Relaxed structures: H2MnPCO6

In H2MnPCO6, one Mn atom in 4 was replaced by Ni, Cd or Pt. All runs used one cell of 44 atoms, in which the atoms and the lattice relaxed.

H2MnPCO6 (C2/m), spin-polarized, relaxed in HSE06:
{"group": "C2/m", "cell": {"a": 6.075, "b": 15.082, "c": 5.508, "beta": 111.56}, "sites": [["C", "4i", 0.0994, 0, 0.9442], ["H", "8j", 0.2213, 0.4041, 0.3238], ["Mn", "4g", 0, 0.1922, 0], ["O", "8j", 0.1097, 0.2759, 0.7502], ["O", "8j", 0.1716, 0.074, 0.9046], ["O", "8j", 0.2046, 0.3894, 0.4912], ["P", "4h", 0, 0.3287, 0.5]]}

H2MnPCO6 (C2/m), spin-polarized, relaxed in PBEsol:
{"group": "C2/m", "cell": {"a": 5.994, "b": 14.936, "c": 5.487, "beta": 111.68}, "sites": [["C", "4i", 0.1001, 0, 0.9441], ["H", "8j", 0.2276, 0.4047, 0.3182], ["Mn", "4g", 0, 0.1938, 0], ["O", "8j", 0.1131, 0.2752, 0.753], ["O", "8j", 0.1741, 0.0754, 0.9041], ["O", "8j", 0.2085, 0.391, 0.491], ["P", "4h", 0, 0.3296, 0.5]]}

H2MnPCO6 (C2/m), spin-polarized, relaxed in HSE03:
{"group": "C2/m", "cell": {"a": 6.08, "b": 15.083, "c": 5.507, "beta": 111.51}, "sites": [["C", "4i", 0.0992, 0, 0.9441], ["H", "8j", 0.2214, 0.4041, 0.3239], ["Mn", "4g", 0, 0.1922, 0], ["O", "8j", 0.1095, 0.2759, 0.7503], ["O", "8j", 0.1714, 0.074, 0.9043], ["O", "8j", 0.2045, 0.3894, 0.4913], ["P", "4h", 0, 0.3287, 0.5]]}

Ni substituting for Mn in H2MnPCO6 (C2/m), 1 in 4, spin-polarized, relaxed in HSE06:
{"group": "C2", "cell": {"a": 6.042, "b": 14.878, "c": 10.395, "beta": 100.57}, "sites": [["C", "4c", 0.1252, 0.9934, 0.0308], ["C", "4c", 0.1279, 0.5012, 0.5268], ["H", "4c", 0.0574, 0.9079, 0.3456], ["H", "4c", 0.0574, 0.5917, 0.8393], ["H", "4c", 0.0598, 0.099, 0.3322], ["H", "4c", 0.0741, 0.3992, 0.8355], ["Mn", "2a", 0, 0.1924, 0], ["Mn", "2b", 0, 0.3071, 0.5], ["Mn", "2b", 0, 0.6938, 0.5], ["Ni", "2a", 0, 0.8063, 0], ["O", "4c", 0.0339, 0.3879, 0.2472], ["O", "4c", 0.0368, 0.1148, 0.752], ["O", "4c", 0.0433, 0.6083, 0.2434], ["O", "4c", 0.0497, 0.8992, 0.7377], ["O", "4c", 0.211, 0.9175, 0.0569], ["O", "4c", 0.2204, 0.4262, 0.5437], ["O", "4c", 0.2204, 0.0677, 0.0486], ["O", "4c", 0.2209, 0.5759, 0.548], ["O", "4c", 0.2276, 0.7237, 0.1161], ["O", "4c", 0.2331, 0.775, 0.6256], ["O", "4c", 0.2397, 0.2271, 0.6312], ["O", "4c", 0.2487, 0.2802, 0.1244], ["P", "4c", 0.2466, 0.6726, 0.2444], ["P", "4c", 0.248, 0.8316, 0.7485]]}

Ni substituting for Mn in H2MnPCO6 (C2/m), 1 in 4, spin-polarized, relaxed in PBEsol:
{"group": "C2", "cell": {"a": 5.959, "b": 14.729, "c": 10.329, "beta": 99.98}, "sites": [["C", "4c", 0.1254, 0.9931, 0.0313], ["C", "4c", 0.1287, 0.5012, 0.5264], ["H", "4c", 0.0667, 0.5908, 0.8417], ["H", "4c", 0.0669, 0.9088, 0.3501], ["H", "4c", 0.068, 0.0987, 0.3357], ["H", "4c", 0.0834, 0.3991, 0.8368], ["Mn", "2a", 0, 0.1943, 0], ["Mn", "2b", 0, 0.3053, 0.5], ["Mn", "2b", 0, 0.6952, 0.5], ["Ni", "2a", 0, 0.8054, 0], ["O", "4c", 0.0306, 0.3897, 0.2482], ["O", "4c", 0.0327, 0.1132, 0.7513], ["O", "4c", 0.0385, 0.607, 0.2435], ["O", "4c", 0.0455, 0.9015, 0.7357], ["O", "4c", 0.2117, 0.9155, 0.0584], ["O", "4c", 0.223, 0.4246, 0.5429], ["O", "4c", 0.2236, 0.0686, 0.049], ["O", "4c", 0.2241, 0.5773, 0.5478], ["O", "4c", 0.2313, 0.7238, 0.1141], ["O", "4c", 0.2357, 0.7736, 0.6246], ["O", "4c", 0.2423, 0.2283, 0.6302], ["O", "4c", 0.2475, 0.7805, 0.877], ["P", "4c", 0.2464, 0.6718, 0.2444], ["P", "4c", 0.247, 0.8329, 0.7479]]}

Ni substituting for Mn in H2MnPCO6 (C2/m), 1 in 4, spin-polarized, relaxed in r2SCAN:
{"group": "C2", "cell": {"a": 5.957, "b": 14.781, "c": 10.363, "beta": 99.7}, "sites": [["C", "4c", 0.1267, 0.9935, 0.0294], ["C", "4c", 0.1299, 0.501, 0.5244], ["H", "4c", 0.0578, 0.9084, 0.3476], ["H", "4c", 0.0592, 0.5912, 0.8396], ["H", "4c", 0.0605, 0.0987, 0.3329], ["H", "4c", 0.0762, 0.3996, 0.8348], ["Mn", "2a", 0, 0.1928, 0], ["Mn", "2b", 0, 0.3065, 0.5], ["Mn", "2b", 0, 0.694, 0.5], ["Ni", "2a", 0, 0.8061, 0], ["O", "4c", 0.031, 0.3889, 0.2489], ["O", "4c", 0.0339, 0.1141, 0.7524], ["O", "4c", 0.0391, 0.6078, 0.2444], ["O", "4c", 0.0457, 0.8996, 0.7374], ["O", "4c", 0.214, 0.9168, 0.0554], ["O", "4c", 0.2245, 0.0685, 0.0454], ["O", "4c", 0.2245, 0.4252, 0.5394], ["O", "4c", 0.2253, 0.5765, 0.5443], ["O", "4c", 0.2291, 0.7241, 0.116], ["O", "4c", 0.2355, 0.7738, 0.6259], ["O", "4c", 0.2419, 0.228, 0.6312], ["O", "4c", 0.2498, 0.7803, 0.8759], ["P", "4c", 0.246, 0.6725, 0.2446], ["P", "4c", 0.2479, 0.8318, 0.7482]]}

Ni substituting for Mn in H2MnPCO6 (C2/m), 1 in 4, spin-polarized, relaxed in HSE03:
{"group": "C2", "cell": {"a": 6.047, "b": 14.88, "c": 10.396, "beta": 100.62}, "sites": [["C", "4c", 0.1251, 0.9935, 0.0309], ["C", "4c", 0.1278, 0.5012, 0.5268], ["H", "4c", 0.0575, 0.5916, 0.8394], ["H", "4c", 0.0577, 0.908, 0.3456], ["H", "4c", 0.06, 0.099, 0.3323], ["H", "4c", 0.0742, 0.3992, 0.8355], ["Mn", "2a", 0, 0.1925, 0], ["Mn", "2b", 0, 0.3071, 0.5], ["Mn", "2b", 0, 0.6938, 0.5], ["Ni", "2a", 0, 0.8062, 0], ["O", "4c", 0.034, 0.3879, 0.2472], ["O", "4c", 0.0366, 0.1149, 0.752], ["O", "4c", 0.0436, 0.6081, 0.2434], ["O", "4c", 0.0498, 0.8993, 0.7377], ["O", "4c", 0.211, 0.9175, 0.057], ["O", "4c", 0.2202, 0.4261, 0.544], ["O", "4c", 0.2203, 0.0677, 0.0487], ["O", "4c", 0.2209, 0.5759, 0.5481], ["O", "4c", 0.2275, 0.7236, 0.116], ["O", "4c", 0.2329, 0.7751, 0.6255], ["O", "4c", 0.2396, 0.2271, 0.6312], ["O", "4c", 0.2486, 0.2803, 0.1245], ["P", "4c", 0.2466, 0.6725, 0.2444], ["P", "4c", 0.2479, 0.8317, 0.7485]]}

Cd substituting for Mn in H2MnPCO6 (C2/m), 1 in 4, spin-polarized, relaxed in HSE06:
{"group": "C2", "cell": {"a": 6.121, "b": 15.224, "c": 10.484, "beta": 101.61}, "sites": [["C", "4c", 0.1268, 0.4991, 0.5273], ["C", "4c", 0.1268, 0.004, 0.0296], ["Cd", "2a", 0, 0.8094, 0], ["H", "4c", 0.0526, 0.4069, 0.8332], ["H", "4c", 0.0565, 0.0926, 0.3445], ["H", "4c", 0.0586, 0.9029, 0.3381], ["H", "4c", 0.0635, 0.5992, 0.8359], ["Mn", "2a", 0, 0.1933, 0], ["Mn", "2b", 0, 0.3079, 0.5], ["Mn", "2b", 0, 0.6906, 0.5], ["O", "4c", 0.0368, 0.6138, 0.2478], ["O", "4c", 0.0402, 0.8863, 0.7451], ["O", "4c", 0.0447, 0.3895, 0.2498], ["O", "4c", 0.0486, 0.1044, 0.7386], ["O", "4c", 0.2155, 0.0778, 0.0509], ["O", "4c", 0.218, 0.5725, 0.5458], ["O", "4c", 0.2186, 0.4259, 0.5478], ["O", "4c", 0.223, 0.9318, 0.0508], ["O", "4c", 0.2268, 0.2764, 0.1264], ["O", "4c", 0.2295, 0.2229, 0.6224], ["O", "4c", 0.2334, 0.7753, 0.6236], ["O", "4c", 0.2466, 0.7208, 0.129], ["P", "4c", 0.2472, 0.1695, 0.7462], ["P", "4c", 0.2494, 0.3279, 0.252]]}

Cd substituting for Mn in H2MnPCO6 (C2/m), 1 in 4, spin-polarized, relaxed in PBEsol:
{"group": "C2", "cell": {"a": 6.042, "b": 15.095, "c": 10.416, "beta": 101.15}, "sites": [["C", "4c", 0.1275, 0.4989, 0.5273], ["C", "4c", 0.1276, 0.0042, 0.0301], ["Cd", "2a", 0, 0.8084, 0], ["H", "4c", 0.0609, 0.4083, 0.8349], ["H", "4c", 0.0652, 0.0916, 0.3479], ["H", "4c", 0.068, 0.9034, 0.3409], ["H", "4c", 0.0732, 0.5988, 0.8384], ["Mn", "2a", 0, 0.1949, 0], ["Mn", "2b", 0, 0.3063, 0.5], ["Mn", "2b", 0, 0.6921, 0.5], ["O", "4c", 0.0321, 0.6124, 0.2479], ["O", "4c", 0.0354, 0.8873, 0.7449], ["O", "4c", 0.0416, 0.3915, 0.2505], ["O", "4c", 0.0459, 0.1021, 0.7375], ["O", "4c", 0.2173, 0.0795, 0.0514], ["O", "4c", 0.2205, 0.5738, 0.5457], ["O", "4c", 0.2213, 0.4244, 0.548], ["O", "4c", 0.2266, 0.931, 0.0523], ["O", "4c", 0.2273, 0.276, 0.125], ["O", "4c", 0.232, 0.2233, 0.6207], ["O", "4c", 0.236, 0.7746, 0.6221], ["O", "4c", 0.2496, 0.2208, 0.8719], ["P", "4c", 0.2473, 0.1682, 0.7458], ["P", "4c", 0.2494, 0.3289, 0.2523]]}

Cd substituting for Mn in H2MnPCO6 (C2/m), 1 in 4, spin-polarized, relaxed in r2SCAN:
{"group": "C2", "cell": {"a": 6.031, "b": 15.155, "c": 10.44, "beta": 100.73}, "sites": [["C", "4c", 0.1286, 0.4989, 0.5253], ["C", "4c", 0.1289, 0.0042, 0.0276], ["Cd", "2a", 0, 0.8097, 0], ["H", "4c", 0.0526, 0.4077, 0.8336], ["H", "4c", 0.0567, 0.0921, 0.3456], ["H", "4c", 0.0603, 0.9031, 0.338], ["H", "4c", 0.065, 0.5989, 0.8363], ["Mn", "2a", 0, 0.1935, 0], ["Mn", "2b", 0, 0.3077, 0.5], ["Mn", "2b", 0, 0.6907, 0.5], ["O", "4c", 0.0334, 0.613, 0.2487], ["O", "4c", 0.0359, 0.8862, 0.7463], ["O", "4c", 0.0421, 0.3904, 0.2506], ["O", "4c", 0.045, 0.1041, 0.7391], ["O", "4c", 0.2193, 0.0787, 0.0475], ["O", "4c", 0.222, 0.5731, 0.542], ["O", "4c", 0.2226, 0.4251, 0.5447], ["O", "4c", 0.2275, 0.2757, 0.1262], ["O", "4c", 0.2281, 0.9316, 0.0473], ["O", "4c", 0.2319, 0.2232, 0.6218], ["O", "4c", 0.2355, 0.7748, 0.6233], ["O", "4c", 0.2481, 0.7213, 0.1291], ["P", "4c", 0.2474, 0.1693, 0.746], ["P", "4c", 0.2494, 0.3279, 0.252]]}

Cd substituting for Mn in H2MnPCO6 (C2/m), 1 in 4, spin-polarized, relaxed in HSE03:
{"group": "C2", "cell": {"a": 6.124, "b": 15.228, "c": 10.487, "beta": 101.63}, "sites": [["C", "4c", 0.1267, 0.4991, 0.5274], ["C", "4c", 0.1268, 0.004, 0.0297], ["Cd", "2a", 0, 0.8093, 0], ["H", "4c", 0.0525, 0.4069, 0.8332], ["H", "4c", 0.0565, 0.0926, 0.3445], ["H", "4c", 0.0587, 0.903, 0.3381], ["H", "4c", 0.0636, 0.5992, 0.8359], ["Mn", "2a", 0, 0.1934, 0], ["Mn", "2b", 0, 0.3079, 0.5], ["Mn", "2b", 0, 0.6906, 0.5], ["O", "4c", 0.0368, 0.6138, 0.2478], ["O", "4c", 0.0401, 0.8863, 0.7451], ["O", "4c", 0.0448, 0.3896, 0.2498], ["O", "4c", 0.0488, 0.1043, 0.7386], ["O", "4c", 0.2154, 0.0778, 0.051], ["O", "4c", 0.218, 0.5725, 0.5458], ["O", "4c", 0.2185, 0.4259, 0.5479], ["O", "4c", 0.223, 0.9318, 0.0509], ["O", "4c", 0.2268, 0.2764, 0.1264], ["O", "4c", 0.2294, 0.2229, 0.6224], ["O", "4c", 0.2334, 0.7753, 0.6236], ["O", "4c", 0.2467, 0.7207, 0.129], ["P", "4c", 0.2472, 0.1694, 0.7462], ["P", "4c", 0.2495, 0.3279, 0.2521]]}

Pt substituting for Mn in H2MnPCO6 (C2/m), 1 in 4, spin-polarized, relaxed in HSE06:
{"group": "C2", "cell": {"a": 6.14, "b": 15.105, "c": 10.462, "beta": 101.47}, "sites": [["C", "4c", 0.1232, 0.0003, 0.0346], ["C", "4c", 0.127, 0.4996, 0.525], ["H", "4c", 0.0519, 0.9064, 0.348], ["H", "4c", 0.0549, 0.0932, 0.3454], ["H", "4c", 0.0641, 0.5973, 0.8356], ["H", "4c", 0.0686, 0.4034, 0.8249], ["Mn", "2a", 0, 0.1946, 0], ["Mn", "2b", 0, 0.3076, 0.5], ["Mn", "2b", 0, 0.691, 0.5], ["O", "4c", 0.0347, 0.3869, 0.2567], ["O", "4c", 0.0373, 0.6134, 0.247], ["O", "4c", 0.0482, 0.1041, 0.7385], ["O", "4c", 0.054, 0.896, 0.735], ["O", "4c", 0.2131, 0.0741, 0.0547], ["O", "4c", 0.2144, 0.9271, 0.0645], ["O", "4c", 0.2184, 0.5736, 0.5434], ["O", "4c", 0.2195, 0.4259, 0.5426], ["O", "4c", 0.2308, 0.2828, 0.1262], ["O", "4c", 0.2308, 0.2256, 0.6278], ["O", "4c", 0.2311, 0.7732, 0.6238], ["O", "4c", 0.2481, 0.7168, 0.1222], ["P", "4c", 0.2477, 0.1691, 0.749], ["P", "4c", 0.248, 0.3309, 0.2557], ["Pt", "2a", 0, 0.8078, 0]]}

Pt substituting for Mn in H2MnPCO6 (C2/m), 1 in 4, spin-polarized, relaxed in PBEsol:
{"group": "C2", "cell": {"a": 6.061, "b": 14.958, "c": 10.4, "beta": 100.98}, "sites": [["C", "4c", 0.1235, 0.0002, 0.0348], ["C", "4c", 0.1278, 0.4995, 0.5249], ["H", "4c", 0.0618, 0.9067, 0.3515], ["H", "4c", 0.0636, 0.0926, 0.3489], ["H", "4c", 0.0744, 0.5966, 0.8378], ["H", "4c", 0.0768, 0.4046, 0.8263], ["Mn", "2a", 0, 0.1961, 0], ["Mn", "2b", 0, 0.3058, 0.5], ["Mn", "2b", 0, 0.6927, 0.5], ["O", "4c", 0.032, 0.3895, 0.2578], ["O", "4c", 0.0322, 0.6119, 0.2473], ["O", "4c", 0.0456, 0.1021, 0.737], ["O", "4c", 0.0489, 0.897, 0.7338], ["O", "4c", 0.2152, 0.0756, 0.0552], ["O", "4c", 0.2168, 0.9256, 0.0652], ["O", "4c", 0.2209, 0.5749, 0.5435], ["O", "4c", 0.2222, 0.4243, 0.5422], ["O", "4c", 0.2303, 0.283, 0.1245], ["O", "4c", 0.2346, 0.2264, 0.626], ["O", "4c", 0.235, 0.772, 0.6228], ["O", "4c", 0.2484, 0.2169, 0.8785], ["P", "4c", 0.2478, 0.3321, 0.2562], ["P", "4c", 0.2485, 0.168, 0.7482], ["Pt", "2a", 0, 0.8062, 0]]}

Pt substituting for Mn in H2MnPCO6 (C2/m), 1 in 4, spin-polarized, relaxed in r2SCAN:
{"group": "C2", "cell": {"a": 6.059, "b": 15.018, "c": 10.438, "beta": 100.61}, "sites": [["C", "4c", 0.1247, 0.0007, 0.0332], ["C", "4c", 0.1287, 0.4994, 0.5226], ["H", "4c", 0.0517, 0.9064, 0.3493], ["H", "4c", 0.0544, 0.0925, 0.3478], ["H", "4c", 0.0666, 0.5973, 0.8358], ["H", "4c", 0.0702, 0.4046, 0.8238], ["Mn", "2a", 0, 0.1951, 0], ["Mn", "2b", 0, 0.3071, 0.5], ["Mn", "2b", 0, 0.6915, 0.5], ["O", "4c", 0.0322, 0.3886, 0.2586], ["O", "4c", 0.0327, 0.6128, 0.2481], ["O", "4c", 0.0464, 0.1029, 0.7372], ["O", "4c", 0.0497, 0.8953, 0.7353], ["O", "4c", 0.2163, 0.0755, 0.0519], ["O", "4c", 0.2186, 0.9269, 0.0626], ["O", "4c", 0.2221, 0.5742, 0.5391], ["O", "4c", 0.2234, 0.425, 0.5386], ["O", "4c", 0.2285, 0.2828, 0.1259], ["O", "4c", 0.2345, 0.226, 0.6267], ["O", "4c", 0.2353, 0.7721, 0.624], ["O", "4c", 0.2488, 0.2171, 0.8764], ["P", "4c", 0.2467, 0.331, 0.2561], ["P", "4c", 0.2485, 0.1686, 0.7478], ["Pt", "2a", 0, 0.8072, 0]]}

Pt substituting for Mn in H2MnPCO6 (C2/m), 1 in 4, spin-polarized, relaxed in HSE03:
{"group": "C2", "cell": {"a": 6.143, "b": 15.108, "c": 10.464, "beta": 101.5}, "sites": [["C", "4c", 0.1231, 0.0003, 0.0347], ["C", "4c", 0.127, 0.4996, 0.5251], ["H", "4c", 0.0521, 0.9064, 0.348], ["H", "4c", 0.0549, 0.0932, 0.3454], ["H", "4c", 0.0642, 0.5973, 0.8356], ["H", "4c", 0.0686, 0.4035, 0.8249], ["Mn", "2a", 0, 0.1946, 0], ["Mn", "2b", 0, 0.3076, 0.5], ["Mn", "2b", 0, 0.6911, 0.5], ["O", "4c", 0.0348, 0.3869, 0.2566], ["O", "4c", 0.0372, 0.6134, 0.247], ["O", "4c", 0.0484, 0.1039, 0.7384], ["O", "4c", 0.0541, 0.8961, 0.735], ["O", "4c", 0.213, 0.0741, 0.0548], ["O", "4c", 0.2143, 0.927, 0.0646], ["O", "4c", 0.2184, 0.5736, 0.5434], ["O", "4c", 0.2194, 0.4259, 0.5427], ["O", "4c", 0.2308, 0.2255, 0.6278], ["O", "4c", 0.2308, 0.2828, 0.1262], ["O", "4c", 0.2311, 0.7733, 0.6238], ["O", "4c", 0.2482, 0.7167, 0.1222], ["P", "4c", 0.2477, 0.169, 0.749], ["P", "4c", 0.248, 0.3309, 0.2557], ["Pt", "2a", 0, 0.8077, 0]]}
